Relaxed structures: In4ClI3

In In4ClI3, one Cl atom in 4 was replaced by Se or Br. All runs used one cell of 32 atoms, in which the atoms and the lattice relaxed.

In4ClI3 (Cmmm), relaxed in r2SCAN+SOC:
{"group": "Cmmm", "cell": {"a": 9.576, "b": 13.67, "c": 4.871}, "sites": [["Cl", "2d", 0, 0, 0.5], ["I", "2c", 0, 0.5, 0.5], ["I", "4e", 0.25, 0.25, 0], ["In", "4g", 0.2331, 0, 0], ["In", "4j", 0, 0.2338, 0.5]]}

In4ClI3 (Cmmm), relaxed in HISS:
{"group": "Cmmm", "cell": {"a": 9.654, "b": 13.712, "c": 4.868}, "sites": [["Cl", "2d", 0, 0, 0.5], ["I", "2c", 0, 0.5, 0.5], ["I", "4e", 0.25, 0.25, 0], ["In", "4g", 0.2341, 0, 0], ["In", "4j", 0, 0.236, 0.5]]}

Se substituting for Cl in In4ClI3 (Cmmm), 1 in 4, relaxed in r2SCAN:
{"group": "Fmmm", "cell": {"a": 9.658, "b": 18.951, "c": 27.242}, "sites": [["Cl", "4b", 0, 0, 0.5], ["Cl", "8c", 0, 0.25, 0.25], ["I", "8h", 0, 0.2437, 0], ["I", "8i", 0, 0, 0.2537], ["I", "32p", 0.2416, 0.124, 0.125], ["In", "8i", 0, 0, 0.1077], ["In", "8i", 0, 0, 0.3844], ["In", "16k", 0.25, 0.1331, 0.25], ["In", "16m", 0, 0.2459, 0.3705], ["In", "16o", 0.2385, 0.112, 0], ["Se", "4a", 0, 0, 0]]}

Se substituting for Cl in In4ClI3 (Cmmm), 1 in 4, relaxed in PBEsol:
{"group": "Fmmm", "cell": {"a": 9.393, "b": 18.631, "c": 26.579}, "sites": [["Cl", "4a", 0, 0, 0], ["Cl", "8c", 0, 0.25, 0.25], ["I", "8h", 0, 0.2461, 0.5], ["I", "8i", 0, 0, 0.2475], ["I", "32p", 0.2462, 0.1245, 0.3751], ["In", "8i", 0, 0, 0.1172], ["In", "8i", 0, 0, 0.3885], ["In", "16k", 0.25, 0.1338, 0.25], ["In", "16m", 0, 0.2478, 0.1287], ["In", "16o", 0.2389, 0.1113, 0.5], ["Se", "4b", 0, 0, 0.5]]}

Se substituting for Cl in In4ClI3 (Cmmm), 1 in 4, relaxed in r2SCAN+SOC:
{"group": "Fmmm", "cell": {"a": 9.657, "b": 18.946, "c": 27.235}, "sites": [["Cl", "4a", 0, 0, 0], ["Cl", "8c", 0, 0.25, 0.25], ["I", "8h", 0, 0.2437, 0.5], ["I", "8i", 0, 0, 0.2463], ["I", "32p", 0.2417, 0.1241, 0.375], ["In", "8i", 0, 0, 0.1154], ["In", "8i", 0, 0, 0.3923], ["In", "16k", 0.25, 0.1331, 0.25], ["In", "16m", 0, 0.2458, 0.1296], ["In", "16o", 0.2381, 0.112, 0.5], ["Se", "4b", 0, 0, 0.5]]}

Se substituting for Cl in In4ClI3 (Cmmm), 1 in 4, relaxed in HSE06:
{"group": "Fmmm", "cell": {"a": 9.697, "b": 19.138, "c": 27.67}, "sites": [["Cl", "4b", 0, 0, 0.5], ["Cl", "8c", 0, 0.25, 0.25], ["I", "8h", 0, 0.2447, 0], ["I", "8i", 0, 0, 0.2553], ["I", "32p", 0.2364, 0.1226, 0.1251], ["In", "8i", 0, 0, 0.1025], ["In", "8i", 0, 0, 0.3803], ["In", "16k", 0.25, 0.1332, 0.25], ["In", "16m", 0, 0.2452, 0.3728], ["In", "16o", 0.247, 0.1135, 0], ["Se", "4a", 0, 0, 0]]}

Br substituting for Cl in In4ClI3 (Cmmm), 1 in 4, relaxed in r2SCAN:
{"group": "Fmmm", "cell": {"a": 9.734, "b": 19.261, "c": 27.397}, "sites": [["Br", "4b", 0, 0, 0.5], ["Cl", "4a", 0, 0, 0], ["Cl", "8c", 0, 0.25, 0.25], ["I", "8h", 0, 0.2464, 0.5], ["I", "8i", 0, 0, 0.2482], ["I", "32p", 0.2499, 0.125, 0.1251], ["In", "8i", 0, 0, 0.1162], ["In", "8i", 0, 0, 0.3777], ["In", "16k", 0.25, 0.1341, 0.25], ["In", "16m", 0, 0.2497, 0.3674], ["In", "16o", 0.2454, 0.1183, 0]]}

Br substituting for Cl in In4ClI3 (Cmmm), 1 in 4, relaxed in PBEsol:
{"group": "Fmmm", "cell": {"a": 9.496, "b": 18.847, "c": 26.757}, "sites": [["Br", "4b", 0, 0, 0.5], ["Cl", "4a", 0, 0, 0], ["Cl", "8c", 0, 0.25, 0.25], ["I", "8h", 0, 0.2468, 0.5], ["I", "8i", 0, 0, 0.2481], ["I", "32p", 0.25, 0.125, 0.125], ["In", "8i", 0, 0, 0.1177], ["In", "8i", 0, 0, 0.3773], ["In", "16k", 0.25, 0.1348, 0.25], ["In", "16m", 0, 0.2498, 0.3686], ["In", "16o", 0.2441, 0.1176, 0]]}

Br substituting for Cl in In4ClI3 (Cmmm), 1 in 4, relaxed in r2SCAN+SOC:
{"group": "Fmmm", "cell": {"a": 9.732, "b": 19.252, "c": 27.389}, "sites": [["Br", "4b", 0, 0, 0.5], ["Cl", "4a", 0, 0, 0], ["Cl", "8c", 0, 0.25, 0.25], ["I", "8h", 0, 0.2464, 0.5], ["I", "8i", 0, 0, 0.2482], ["I", "32p", 0.2499, 0.125, 0.1251], ["In", "8i", 0, 0, 0.116], ["In", "8i", 0, 0, 0.3777], ["In", "16k", 0.25, 0.1341, 0.25], ["In", "16m", 0, 0.2497, 0.3673], ["In", "16o", 0.2455, 0.1183, 0]]}

Br substituting for Cl in In4ClI3 (Cmmm), 1 in 4, relaxed in HISS:
{"group": "Fmmm", "cell": {"a": 9.737, "b": 19.377, "c": 27.476}, "sites": [["Br", "4b", 0, 0, 0.5], ["Cl", "4a", 0, 0, 0], ["Cl", "8c", 0, 0.25, 0.25], ["I", "8h", 0, 0.2469, 0.5], ["I", "8i", 0, 0, 0.2483], ["I", "32p", 0.25, 0.125, 0.1251], ["In", "8i", 0, 0, 0.1173], ["In", "8i", 0, 0, 0.3774], ["In", "16k", 0.25, 0.1335, 0.25], ["In", "16m", 0, 0.2497, 0.3683], ["In", "16o", 0.2458, 0.1187, 0]]}

Br substituting for Cl in In4ClI3 (Cmmm), 1 in 4, relaxed in HSE06:
{"group": "Fmmm", "cell": {"a": 9.793, "b": 19.516, "c": 27.651}, "sites": [["Br", "4a", 0, 0, 0], ["Cl", "4b", 0, 0, 0.5], ["Cl", "8c", 0, 0.25, 0.25], ["I", "8h", 0, 0.2471, 0], ["I", "8i", 0, 0, 0.2515], ["I", "32p", 0.2499, 0.1251, 0.3749], ["In", "8i", 0, 0, 0.1225], ["In", "8i", 0, 0, 0.3829], ["In", "16k", 0.25, 0.1329, 0.25], ["In", "16m", 0, 0.2497, 0.1318], ["In", "16o", 0.2462, 0.1192, 0.5]]}
